Relaxed structures: Sc7Cl10

Biaxial strain was applied to Sc7Cl10 in the (001) plane. Positive strain is tensile. The atoms and the rest of the lattice relaxed, so that the only stress is the imposed one.

Sc7Cl10 (C2/m), -0.5% biaxial strain in the (001) plane, relaxed in PBEsol:
{"group": "C2/m", "cell": {"a": 18.692, "b": 3.481, "c": 12.247, "beta": 92.09}, "sites": [["Cl", "4i", 0.0608, 0.5, 0.1148], ["Cl", "4i", 0.0864, 0.5, 0.5891], ["Cl", "4i", 0.1018, 0, 0.3538], ["Cl", "4i", 0.1054, 0, 0.8716], ["Cl", "4i", 0.2193, 0, 0.1448], ["Sc", "2a", 0, 0, 0], ["Sc", "4i", 0.166, 0.5, 0.7495], ["Sc", "4i", 0.1849, 0, 0.5289], ["Sc", "4i", 0.1905, 0.5, 0.2932]]}

Sc7Cl10 (C2/m), -1% biaxial strain in the (001) plane, relaxed in PBEsol:
{"group": "C2/m", "cell": {"a": 18.598, "b": 3.463, "c": 12.29, "beta": 92.23}, "sites": [["Cl", "4i", 0.0613, 0.5, 0.115], ["Cl", "4i", 0.0854, 0.5, 0.5886], ["Cl", "4i", 0.1009, 0, 0.354], ["Cl", "4i", 0.1055, 0, 0.8719], ["Cl", "4i", 0.2193, 0, 0.1456], ["Sc", "2a", 0, 0, 0], ["Sc", "4i", 0.1654, 0.5, 0.7488], ["Sc", "4i", 0.1845, 0, 0.5288], ["Sc", "4i", 0.1902, 0.5, 0.2936]]}

Sc7Cl10 (C2/m), -1.5% biaxial strain in the (001) plane, relaxed in PBEsol:
{"group": "C2/m", "cell": {"a": 18.505, "b": 3.446, "c": 12.339, "beta": 92.37}, "sites": [["Cl", "4i", 0.0615, 0.5, 0.1155], ["Cl", "4i", 0.0842, 0.5, 0.5881], ["Cl", "4i", 0.1, 0, 0.3541], ["Cl", "4i", 0.1057, 0, 0.8721], ["Cl", "4i", 0.2196, 0, 0.1465], ["Sc", "2a", 0, 0, 0], ["Sc", "4i", 0.1646, 0.5, 0.7479], ["Sc", "4i", 0.1841, 0, 0.5285], ["Sc", "4i", 0.1901, 0.5, 0.294]]}

Sc7Cl10 (C2/m), -1.5% biaxial strain in the (001) plane, other dimensions held, relaxed in PBEsol:
{"group": "C2/m", "cell": {"a": 18.504, "b": 3.446, "c": 12.204, "beta": 91.93}, "sites": [["Cl", "4i", 0.0576, 0.5, 0.1206], ["Cl", "4i", 0.085, 0.5, 0.5942], ["Cl", "4i", 0.0986, 0, 0.358], ["Cl", "4i", 0.1103, 0, 0.8799], ["Cl", "4i", 0.2161, 0, 0.1441], ["Sc", "2a", 0, 0, 0], ["Sc", "4i", 0.1674, 0.5, 0.7522], ["Sc", "4i", 0.1845, 0, 0.5308], ["Sc", "4i", 0.1878, 0.5, 0.2939]]}
